Relaxed structures: MgCN2

The amount of Ga in MgCN2 was varied, by putting it in place of one Mg atom in cells of 64, 32 and 16 atoms. In each cell the atoms and the lattice relaxed.

MgCN2 (R-3m), relaxed in LAK (VASP):
{"group": "R-3m", "cell": {"a": 3.263, "c": 14.135}, "sites": [["C", "3b", 0, 0, 0.5], ["Mg", "3a", 0, 0, 0], ["N", "6c", 0, 0, 0.4131]]}

Ga substituting for Mg in MgCN2 (R-3m), 6.25% Ga, spin-polarized, relaxed in r2SCAN (our DFT code):
{"group": "R-3m", "cell": {"a": 13.066, "c": 14.144}, "sites": [["C", "3b", 0, 0, 0.5], ["C", "9d", 0, 0.5, 0.5], ["C", "18g", 0, 0.2499, 0.5], ["C", "18h", 0.0842, 0.1684, 0.1669], ["Ga", "3a", 0, 0, 0], ["Mg", "9e", 0, 0.5, 0], ["Mg", "18f", 0, 0.251, 0], ["Mg", "18h", 0.0832, 0.1663, 0.6665], ["N", "6c", 0, 0, 0.4136], ["N", "18h", 0.0004, 0.5002, 0.4135], ["N", "18h", 0.0829, 0.1659, 0.2534], ["N", "18h", 0.0846, 0.1693, 0.08], ["N", "36i", 0.0004, 0.25, 0.4135]]}

Ga substituting for Mg in MgCN2 (R-3m), 6.25% Ga, spin-polarized, relaxed in PBEsol (our DFT code):
{"group": "R-3m", "cell": {"a": 13.049, "c": 14.163}, "sites": [["C", "3b", 0, 0, 0.5], ["C", "9d", 0, 0.5, 0.5], ["C", "18g", 0, 0.2499, 0.5], ["C", "18h", 0.084, 0.1681, 0.1667], ["Ga", "3a", 0, 0, 0], ["Mg", "9e", 0, 0.5, 0], ["Mg", "18f", 0, 0.2509, 0], ["Mg", "18h", 0.0832, 0.1664, 0.6666], ["N", "6c", 0, 0, 0.4132], ["N", "18h", 0.0003, 0.5002, 0.4132], ["N", "18h", 0.083, 0.166, 0.2535], ["N", "18h", 0.0842, 0.1683, 0.0795], ["N", "36i", 0.0003, 0.25, 0.4132]]}

Ga substituting for Mg in MgCN2 (R-3m), 12.5% Ga, relaxed in r2SCAN (our DFT code):
{"group": "R-3m", "cell": {"a": 6.528, "c": 28.313}, "sites": [["C", "6c", 0, 0, 0.2499], ["C", "18h", 0.0043, 0.5021, 0.25], ["Ga", "3a", 0, 0, 0], ["Mg", "3b", 0, 0, 0.5], ["Mg", "9d", 0, 0.5, 0.5], ["Mg", "9e", 0, 0.5, 0], ["N", "6c", 0, 0, 0.2067], ["N", "6c", 0, 0, 0.293], ["N", "18h", 0.0007, 0.5003, 0.7932], ["N", "18h", 0.0027, 0.5014, 0.2935]]}

Ga substituting for Mg in MgCN2 (R-3m), 12.5% Ga, relaxed in PBEsol (our DFT code):
{"group": "R-3m", "cell": {"a": 6.519, "c": 28.352}, "sites": [["C", "6c", 0, 0, 0.2498], ["C", "18h", 0.0042, 0.5021, 0.2501], ["Ga", "3a", 0, 0, 0], ["Mg", "3b", 0, 0, 0.5], ["Mg", "9d", 0, 0.5, 0.5], ["Mg", "9e", 0, 0.5, 0], ["N", "6c", 0, 0, 0.2065], ["N", "6c", 0, 0, 0.2932], ["N", "18h", 0.0005, 0.5003, 0.7933], ["N", "18h", 0.0019, 0.501, 0.2937]]}

Ga substituting for Mg in MgCN2 (R-3m), 25% Ga, relaxed in r2SCAN (our DFT code):
{"group": "R-3m", "cell": {"a": 6.509, "c": 14.209}, "sites": [["C", "3b", 0, 0, 0.5], ["C", "9d", 0, 0.5, 0.5], ["Ga", "3a", 0, 0, 0], ["Mg", "9e", 0, 0.5, 0], ["N", "6c", 0, 0, 0.4139], ["N", "18h", 0.0015, 0.5008, 0.4134]]}

Ga substituting for Mg in MgCN2 (R-3m), 25% Ga, relaxed in PBEsol (our DFT code):
{"group": "R-3m", "cell": {"a": 6.498, "c": 14.229}, "sites": [["C", "3b", 0, 0, 0.5], ["C", "9d", 0, 0.5, 0.5], ["Ga", "3a", 0, 0, 0], ["Mg", "9e", 0, 0.5, 0], ["N", "6c", 0, 0, 0.4136], ["N", "18h", 0.0008, 0.5004, 0.4131]]}

Ga substituting for Mg in MgCN2 (R-3m), 25% Ga, relaxed in LDA (GPAW):
{"group": "R-3m", "cell": {"a": 6.388, "c": 14.153}, "sites": [["C", "3b", 0, 0, 0.5], ["C", "9d", 0, 0.5, 0.5], ["Ga", "3a", 0, 0, 0], ["Mg", "9e", 0, 0.5, 0], ["N", "6c", 0, 0, 0.4136], ["N", "18h", 0.0007, 0.5003, 0.413]]}

Ga substituting for Mg in MgCN2 (R-3m), 25% Ga, relaxed in LAK (VASP):
{"group": "R-3m", "cell": {"a": 6.535, "c": 14.233}, "sites": [["C", "3b", 0, 0, 0.5], ["C", "9d", 0, 0.5, 0.5], ["Ga", "3a", 0, 0, 0], ["Mg", "9e", 0, 0.5, 0], ["N", "6c", 0, 0, 0.4137], ["N", "18h", 0.0038, 0.5019, 0.4132]]}
